MgY2B6 (P6/mmm)

This crystal was modelled from MgSc2B6 (P6/mmm) by replacing Sc by Y.

Structure relaxed by r2SCAN in our DFT code. Relaxed separately: the hybrid HSE06 (our DFT code) and PBEsol (our DFT code).

Computing times, on virtual CPUs of a shared AMD EPYC server
Method | k-points | One run
r2SCAN (our DFT code) | 7×7×9 | 21 s on 1 CPU
PBEsol (our DFT code) | 7×7×9 | 12 s on 1 CPU
r2SCAN+SOC (VASP) | 7×7×9 | not given
MS-B86bl (VASP) | 7×7×9 | not given
HSE06 (our DFT code) | 7×7×9 | 49 s on 4 CPUs
One run is the wall time to compute the 9-atom cell from scratch, at fixed geometry with those k-points, plus any analysis of its bands, orbitals and charges, which differs between methods.

The resistivity is only the part that phonons cause in a perfect, ordered crystal, by the Boltzmann equation with harmonic phonons and no thermal expansion. In tests, half of 74 compounds measured 1.1 to 2 times r2SCAN's value, or 1.2 to 2.1 times PBEsol's, in part from their defects. A quarter measured more, carbides often several times as much, and a few about a third less than was computed. The mean over directions is the inverse of the mean conductivity, and is near a polycrystal's value. HSE06 tends to make a metal's bands too wide and its moments too large, so a GGA is often nearer to measurement.

The crystal is hexagonal (P6/mmm). Its primitive cell in JSON:
{"lattice_angstrom": [[5.5949, 0.0, 0.0], [-2.7975, 4.8454, 0.0], [0.0, 0.0, 3.7851]], "species": ["B", "B", "B", "B", "B", "B", "Mg", "Y", "Y"], "fractional": [[0.3312, 0.0, 0.5], [0.6688, 0.0, 0.5], [0.3312, 0.3312, 0.5], [0.6688, 0.6688, 0.5], [0.0, 0.3312, 0.5], [0.0, 0.6688, 0.5], [0.0, 0.0, 0.0], [0.3333, 0.6667, 0.0], [0.6667, 0.3333, 0.0]]}

At 0 K, r2SCAN finds no imaginary vibration in a supercell of 144 atoms.

Property | r2SCAN | HSE06 | PBEsol
Formation energy (eV/atom) | −0.462 | −0.442 | −0.443
Volume per atom (Å³) | 11.40 | 11.30 | 11.15
Resistivity from phonons at 300 K (mean over directions), in μΩ cm | 34.8 | n/a | 36.1
Bulk modulus (GPa) | n/a | 165 | 164

It has no band gap in r2SCAN, and the states at the Fermi level are mainly B p and Y d. It has none in HSE06 either.